Relaxed structures: CsPbI2Br

In CsPbI2Br, every Pb atom was replaced by Ge or Sn. Each began in the structure of CsPbI2Br, and the atoms and the lattice relaxed within its symmetry.

CsPbI2Br (Pmmm), unstable to distortion according to a learned potential, relaxed in r2SCAN (VASP):
{"group": "Pmmm", "cell": {"a": 4.621, "b": 5.868, "c": 8.484}, "sites": [["Br", "1f", 0.5, 0.5, 0], ["Cs", "1h", 0.5, 0.5, 0.5], ["I", "2q", 0, 0, 0.271], ["Pb", "1b", 0.5, 0, 0]]}

CsPbI2Br (Pmmm), unstable to distortion according to a learned potential, relaxed in PBEsol+D3(BJ) (GPAW):
{"group": "Pmmm", "cell": {"a": 4.386, "b": 5.723, "c": 8.224}, "sites": [["Br", "1f", 0.5, 0.5, 0], ["Cs", "1h", 0.5, 0.5, 0.5], ["I", "2q", 0, 0, 0.2793], ["Pb", "1b", 0.5, 0, 0]]}

CsPbI2Br (Pmmm), unstable to distortion according to a learned potential, relaxed in optB88-vdW (CP2K):
{"group": "Pmmm", "cell": {"a": 4.603, "b": 5.917, "c": 8.542}, "sites": [["Br", "1f", 0.5, 0.5, 0], ["Cs", "1h", 0.5, 0.5, 0.5], ["I", "2q", 0, 0, 0.277], ["Pb", "1b", 0.5, 0, 0]]}

CsGeI2Br (Pmmm), unstable to distortion according to a learned potential, relaxed in r2SCAN (VASP):
{"group": "Pmmm", "cell": {"a": 4.411, "b": 5.479, "c": 8.15}, "sites": [["Br", "1f", 0.5, 0.5, 0], ["Cs", "1h", 0.5, 0.5, 0.5], ["Ge", "1b", 0.5, 0, 0], ["I", "2q", 0, 0, 0.257]]}

CsGeI2Br (Pmmm), unstable to distortion according to a learned potential, relaxed in PBEsol+D3(BJ) (GPAW):
{"group": "Pmmm", "cell": {"a": 4.225, "b": 5.349, "c": 7.844}, "sites": [["Br", "1f", 0.5, 0.5, 0], ["Cs", "1h", 0.5, 0.5, 0.5], ["Ge", "1b", 0.5, 0, 0], ["I", "2q", 0, 0, 0.2642]]}

CsGeI2Br (Pmmm), unstable to distortion according to a learned potential, relaxed in optB88-vdW (CP2K):
{"group": "Pmmm", "cell": {"a": 4.425, "b": 5.53, "c": 8.186}, "sites": [["Br", "1f", 0.5, 0.5, 0], ["Cs", "1h", 0.5, 0.5, 0.5], ["Ge", "1b", 0.5, 0, 0], ["I", "2q", 0, 0, 0.2629]]}

CsSnI2Br (Pmmm), unstable to distortion according to a learned potential, relaxed in r2SCAN (VASP):
{"group": "Pmmm", "cell": {"a": 4.577, "b": 5.755, "c": 8.403}, "sites": [["Br", "1f", 0.5, 0.5, 0], ["Cs", "1h", 0.5, 0.5, 0.5], ["I", "2q", 0, 0, 0.2681], ["Sn", "1b", 0.5, 0, 0]]}

CsSnI2Br (Pmmm), unstable to distortion according to a learned potential, relaxed in PBEsol (Quantum ESPRESSO):
{"group": "Pmmm", "cell": {"a": 4.492, "b": 5.693, "c": 8.222}, "sites": [["Br", "1f", 0.5, 0.5, 0], ["Cs", "1h", 0.5, 0.5, 0.5], ["I", "2q", 0, 0, 0.2718], ["Sn", "1b", 0.5, 0, 0]]}

CsSnI2Br (Pmmm), unstable to distortion according to a learned potential, relaxed in PBEsol+D3(BJ) (GPAW):
{"group": "Pmmm", "cell": {"a": 4.357, "b": 5.621, "c": 8.133}, "sites": [["Br", "1f", 0.5, 0.5, 0], ["Cs", "1h", 0.5, 0.5, 0.5], ["I", "2q", 0, 0, 0.2761], ["Sn", "1b", 0.5, 0, 0]]}

CsSnI2Br (Pmmm), unstable to distortion according to a learned potential, relaxed in optB88-vdW (CP2K):
{"group": "Pmmm", "cell": {"a": 4.564, "b": 5.816, "c": 8.466}, "sites": [["Br", "1f", 0.5, 0.5, 0], ["Cs", "1h", 0.5, 0.5, 0.5], ["I", "2q", 0, 0, 0.2745], ["Sn", "1b", 0.5, 0, 0]]}
